Computed properties of Ti4CrFe3 (P4/mmm)

This crystal was derived from Ti4CrNi3 (P4/mmm) by replacing Ni by Fe.

How was it computed?
The geometry is from PBEsol (GPAW, 600 eV cutoff) under symmetry constraints. Single-point runs followed with MVS (VASP). Values from the machine-learned potential PET-OMat-S follow a separate relaxation.

Computing times, on virtual CPUs of a shared Intel Xeon server
Method | k-points | One run
PBEsol (GPAW) | 13×13×3 | 2.6 min on 4 CPUs
r2SCAN (VASP) | 13×13×3 | not given
MVS (VASP) | 13×13×3 | not given
RPA@r2SCAN (VASP) | n/a | not given
PET-OMat-S | n/a | under 1 s on 1 CPU
One run is the wall time to compute the 8-atom cell from scratch, at fixed geometry with those k-points, plus any analysis of its bands, orbitals and charges, which differs between methods. The RPA's time for a cell covers about twenty starts of its program, on the primitive cell and several k-meshes, which count as one run.

The properties listed below are for a state with no moment on Cr or Fe. MVS is the meta-GGA “made very simple”, a forerunner of SCAN. The density of states is a broadened average over interpolated bands, and can be 20% or more from the value at the Fermi level itself.

Where are the atoms?
Tetragonal, P4/mmm (No. 123), with a = 2.931 Å, c = 11.829 Å
Ti 2g (0, 0, 0.1286), 2g (0, 0, 0.3762)
Cr 1c (1/2, 1/2, 0)
Fe 1d (1/2, 1/2, 1/2), 2h (1/2, 1/2, 0.2546)

What does the calculation predict?
Formation energy (eV/atom): PET-OMat-S gives −0.305
Volume per atom (Å³): PBEsol gives 12.70, PET-OMat-S gives 13.22
Bulk modulus (GPa): PET-OMat-S gives 161
Density of states at E_F (states/eV per atom): PBEsol gives 0.65, MVS gives 0.57

It has no band gap in PBEsol, and the states at the Fermi level are mainly Cr d, Fe d and Ti d.

What is known of its stability?
At 0 K, PET-OMat-S finds no imaginary vibration in a supercell of 32 atoms. The RPA's numerical error is about 5 meV per atom in a crystal with a clear gap and 15 in one without, or at times three times that, so it doesn't resolve smaller differences. Its formation energies count from magnetic elements whose own energies can be 0.1 to 0.2 eV per atom off. In RPA@r2SCAN (VASP), at the PBEsol geometry and so with some strain energy, this crystal's formation energy from the elements is −0.233 eV/atom.